Computed properties of Sr2InSbO6 (C2/m)

This crystal was modelled from Sr2ScSbO6 (C2/m) by replacing Sc by In.

The geometry is from HSE06 (our DFT code, 420 eV cutoff) under symmetry constraints. Single-point runs followed with G0W0@HSE06 (VASP) and the hybrid DD-RSH-CAM+SOC (our DFT code). Values from r2SCAN (our DFT code) follow a separate relaxation.

Computing times, on virtual CPUs of a shared AMD EPYC server
Method | k-points | One run
HSE06 (our DFT code) | 6×6×6 | 63 s on 4 CPUs
HSE06 (VASP) | 3×3×3 | not given
r2SCAN (our DFT code) | 6×6×6 | 53 s on 1 CPU
MS2 (VASP) | 6×6×6 | not given
TASK (VASP) | 6×6×6 | not given
DD-RSH-CAM+SOC (our DFT code) | 3×3×3 | 4 min on 2 CPUs
G0W0@HSE06 (VASP) | 2×2×2 | not given
evGW0@r2SCAN (VASP) | 2×2×2 | not given
G0W0+BSE (VASP) | 5×5×5 | not given
One run is the wall time to compute the 10-atom cell from scratch, at fixed geometry with those k-points, plus any analysis of its bands, orbitals and charges, which differs between methods. One run of DD-RSH-CAM+SOC (our DFT code) leaves out the run for its permittivity. Semilocal runs correct the energies, forces and stresses of HSE06 (VASP) for a coarse k-mesh, and a single run's time leaves them out. The time of a method with +BSE in its name includes its semilocal bands and screening, but not the run whose gap it borrows.

The G0W0@HSE06 gap is rough, as its basis and k-mesh aren't fully converged. DD-RSH-CAM is a range-separated dielectric-dependent hybrid on PBE, with full exact exchange at short range and a share 1/ε∞ at long range. Its range is here the published mean, and isn't fitted. By the cell's electronic permittivity in r2SCAN, 1/ε∞ is 25.6%.

Property | Method and value
Band gap (eV) | HSE06 gives 3.56, G0W0@HSE06 gives 4.31, r2SCAN gives 2.57, DD-RSH-CAM+SOC gives 5.08
Formation energy (eV/atom) | HSE06 gives −2.211, r2SCAN gives −2.420
Volume per atom (Å³) | HSE06 gives 13.33, r2SCAN gives 13.39
Harmonic-mean electron mass (m_e) | r2SCAN gives 0.343

In HSE06 the gap is indirect; the conduction edge is mainly In s, Sb s and O s. The self-consistent evGW0@r2SCAN in the program VASP gives a band gap of 4.05 eV. Excitons were added by the Bethe-Salpeter equation (G0W0+BSE, in VASP), on r2SCAN bands moved rigidly to the gap of G0W0@HSE06. The equation's k-mesh and limited bands can put its refractive index 5% off, or 10% near the absorption edge. Too narrow a borrowed gap puts the excitons too low by as much, and an index too high. In G0W0+BSE, the mean refractive index at 589 nm is 1.97.

At 0 K, PBEsol in the program VASP finds it unstable, with imaginary vibration at the zone centre (down to 76i cm⁻¹).

data_Sr2InSbO6
_symmetry_space_group_name_H-M 'C2/m'
_symmetry_Int_Tables_number 12
_cell_length_a 9.888
_cell_length_b 5.725
_cell_length_c 5.772
_cell_angle_alpha 90
_cell_angle_beta 125.31
_cell_angle_gamma 90
loop_
_atom_site_label
_atom_site_fract_x
_atom_site_fract_y
_atom_site_fract_z
O1 0.2613 0 0.1841
O2 0.0427 0.2584 0.3047
In1 0 0 0
Sr1 0.2489 0 0.7402
Sb1 0 0.5 0.5

Sr has 5 O at 2.49 to 2.62 Å; In has 6 O at 2.15 Å; Sb has 6 O at 1.98 Å.